Sn3Mg3Se5Te (P3m1)

Sn3Mg3Se5Te was modelled from Cd3Zn3Se5Te (P3m1; itself made from CdSe by substitution) by replacing Zn by Mg, then replacing Cd by Sn.

How was it computed?
We optimised the atoms and lattice with plane-wave r2SCAN in our DFT code, keeping the symmetry. For comparison we relaxed it with the hybrid HSE06 (our DFT code).

Computing times, on virtual CPUs of a shared AMD EPYC server
Method | k-points | One run
r2SCAN (our DFT code) | 7×7×1 | 53 s on 1 CPU
TASK (GPAW) | 7×7×1 | not given
CAM-B3LYP (VASP) | 4×4×1 | not given
HSE06 (our DFT code) | 4×4×1 | 83 s on 2 CPUs
One run is the wall time to compute the 12-atom cell from scratch, at fixed geometry with those k-points, plus any analysis of its bands, orbitals and charges, which differs between methods. Semilocal runs correct the energies, forces and stresses of CAM-B3LYP (VASP) and HSE06 (our DFT code) for a coarse k-mesh, and a single run's time leaves them out.

A machine-learned potential finds that this structure, once disturbed, distorts and gains at least 76 meV per atom. Spin-orbit coupling is left out of the properties listed below, though the crystal holds Te. The HSE06 k-mesh is coarse, which can put its gap about 0.05 eV off.

Where are the atoms?
data_Sn3Mg3Se5Te
_symmetry_space_group_name_H-M 'P3m1'
_symmetry_Int_Tables_number 156
_cell_length_a 4.311
_cell_length_b 4.311
_cell_length_c 24.355
_cell_angle_alpha 90
_cell_angle_beta 90
_cell_angle_gamma 120
loop_
_atom_site_label
_atom_site_fract_x
_atom_site_fract_y
_atom_site_fract_z
Mg1 0.6667 0.3333 0.1807
Mg2 0.3333 0.6667 0.3121
Mg3 0.6667 0.3333 0.8513
Se1 0.6667 0.3333 0.289
Se2 0.3333 0.6667 0.1522
Se3 0.6667 0.3333 0.6108
Se4 0.3333 0.6667 0.4231
Se5 0.6667 0.3333 0.9607
Sn1 0.6667 0.3333 0.4785
Sn2 0.3333 0.6667 0.668
Sn3 0.3333 0.6667 0.0171
Te1 0.3333 0.6667 0.8081

What does the calculation predict?
Property | Method and value
Band gap (eV) | r2SCAN gives 0.92, HSE06 gives 1.23
Formation energy (eV/atom) | r2SCAN gives −0.732, HSE06 gives −0.707
Volume per atom (Å³) | r2SCAN gives 32.66, HSE06 gives 32.84
Harmonic-mean electron mass (m_e) | r2SCAN gives 0.658, HSE06 gives 0.602

In r2SCAN the gap is indirect; the valence edge is mainly Te p and Se p; the conduction edge is mainly Sn p. CAM-B3LYP typically makes a semiconductor's gap 2.5 eV too wide. The hybrid CAM-B3LYP in the program VASP disagrees on the band gap, giving 3.15 eV. mBJ+SOC in the program VASP has no result, as it failed a test of convergence.

What is known of its stability?
At 0 K, r2SCAN finds it unstable, with imaginary vibration at the zone centre (down to 26i cm⁻¹).